Computed properties of Sb2RhCoO6 (P4mm)

This crystal was built from Bi2IrFeO6 (P4mm; itself made from Bi2FeCoO6 by substitution) by replacing Fe by Co, then replacing Bi by Sb, then replacing Ir by Rh.

How was it computed?
We optimised the atoms and lattice with plane-wave rev-vdW-DF2 in VASP, keeping the symmetry. We then ran r2SCAN+rVV10 (VASP) and LDA (Quantum ESPRESSO) on the result.

Computing times, on virtual CPUs of a shared server
Method | k-points | One run
rev-vdW-DF2 (VASP) | 9×9×4 | not given
LDA (Quantum ESPRESSO) | 9×9×4 | 5.2 min on 6 CPUs
r2SCAN+rVV10 (VASP) | 9×9×4 | not given
HSE06 (VASP) | 5×5×2 | not given
One run is the wall time to compute the 10-atom cell from scratch, at fixed geometry with those k-points, plus any analysis of its bands, orbitals and charges, which differs between methods.

A machine-learned potential finds that this structure, once disturbed, distorts and gains at least 151 meV per atom. The density of states is a broadened average over interpolated bands, and can be 20% or more from the value at the Fermi level itself. The properties listed below are for a state with no moment on Co.

What does the calculation predict?
Property | Method and value
Formation energy (eV/atom) | rev-vdW-DF2 gives −1.001
Volume per atom (Å³) | rev-vdW-DF2 gives 11.80
Density of states at E_F (states/eV per atom) | rev-vdW-DF2 gives 0.47, r2SCAN+rVV10 gives 0.24, LDA gives 0.60

It has no band gap in rev-vdW-DF2, and the states at the Fermi level are mainly Co d, Rh d and O p.

Where are the atoms?
data_Sb2RhCoO6
_symmetry_space_group_name_H-M 'P4mm'
_symmetry_Int_Tables_number 99
_cell_length_a 3.803
_cell_length_b 3.803
_cell_length_c 8.159
_cell_angle_alpha 90
_cell_angle_beta 90
_cell_angle_gamma 90
loop_
_atom_site_label
_atom_site_fract_x
_atom_site_fract_y
_atom_site_fract_z
O1 0.5 0.5 0.0686
O2 0.5 0.5 0.5829
O3 0 0.5 0.3656
O4 0 0.5 0.8516
Co1 0.5 0.5 0.8132
Rh1 0.5 0.5 0.3133
Sb1 0 0 0.0042
Sb2 0 0 0.5273